Relaxed structures: Cu

In pure Cu, every Cu atom was replaced by Ti or Sb. Each began in the structure of Cu, and the atoms and the lattice relaxed within its symmetry.

Ti (Fm-3m), relaxed in LDA (SIESTA):
{"group": "Fm-3m", "cell": {"a": 4.014}, "sites": [["Ti", "4a", 0, 0, 0]]}

Sb (Fm-3m), unstable to distortion according to a learned potential, relaxed in PBEsol (GPAW):
{"group": "Fm-3m", "cell": {"a": 4.702}, "sites": [["Sb", "4a", 0, 0, 0]]}

Sb (Fm-3m), unstable to distortion according to a learned potential, relaxed in LDA (SIESTA):
{"group": "Fm-3m", "cell": {"a": 4.745}, "sites": [["Sb", "4a", 0, 0, 0]]}
